Hexagonal ZrAuHg4 from first principles

ZrAuHg4 was modelled from ZrAuZn4 (P6/mmm) by replacing Zn by Hg.

The geometry is from r2SCAN (our DFT code, 500 eV cutoff) under symmetry constraints. Values from the hybrid HSE06 (our DFT code), PBEsol (our DFT code) and the machine-learned potential SevenNet-l3i5 follow a separate relaxation.

Computing times, on virtual CPUs of a shared Intel Xeon server
Method | k-points | One run
r2SCAN (our DFT code) | 10×10×6 | 2.9 min on 1 CPU
PBEsol (our DFT code) | 10×10×6 | 1.7 min on 1 CPU
OFR2 (VASP) | 10×10×6 | not given
r2SCAN+SOC (our DFT code) | 10×10×6 | 4.2 min on 2 CPUs
HSE06 (our DFT code) | 8×8×5 | 2.6 min on 6 CPUs
SevenNet-l3i5 | n/a | 2.3 s on 1 CPU
One run is the wall time to compute the 6-atom cell from scratch, at fixed geometry with those k-points, plus any analysis of its bands, orbitals and charges, which differs between methods.

A machine-learned potential finds that this structure, once disturbed, distorts and gains at least 36 meV per atom. HSE06 tends to make a metal's bands too wide and its moments too large, so a GGA is often nearer to measurement. The density of states is a broadened average over interpolated bands, and can be 20% or more from the value at the Fermi level itself.

Formation energy (eV/atom): r2SCAN gives 0.004, HSE06 gives −0.029, PBEsol gives −0.073, SevenNet-l3i5 gives 0.003
Volume per atom (Å³): r2SCAN gives 21.02, HSE06 gives 21.02, PBEsol gives 20.31, SevenNet-l3i5 gives 21.62
Bulk modulus (GPa): SevenNet-l3i5 gives 76
Density of states at E_F (states/eV per atom): r2SCAN gives 0.48, HSE06 gives 0.41, PBEsol gives 0.48
Highest phonon at Γ (cm⁻¹): r2SCAN gives 131, HSE06 gives 135, PBEsol gives 137, SevenNet-l3i5 gives 113

It has no band gap in r2SCAN, and the states at the Fermi level are mainly Zr d and Hg p. It has none in HSE06 either. Local-orbital AM05 in the program SIESTA disagrees on the formation energy, giving −0.204 eV/atom.

At 0 K, r2SCAN finds a vibration that is very soft or unstable.

The crystal is hexagonal (P6/mmm). Its primitive cell in extended XYZ format, in Å:
6
Lattice="0 -4.1844 2.4159 0 4.1844 2.4159 -6.2393 0 0" pbc="T T T"
Hg -1.522 1.395 2.416
Hg -4.717 -1.395 2.416
Hg -1.522 -1.395 2.416
Hg -4.717 1.395 2.416
Zr 0 0 0
Au -3.12 0 0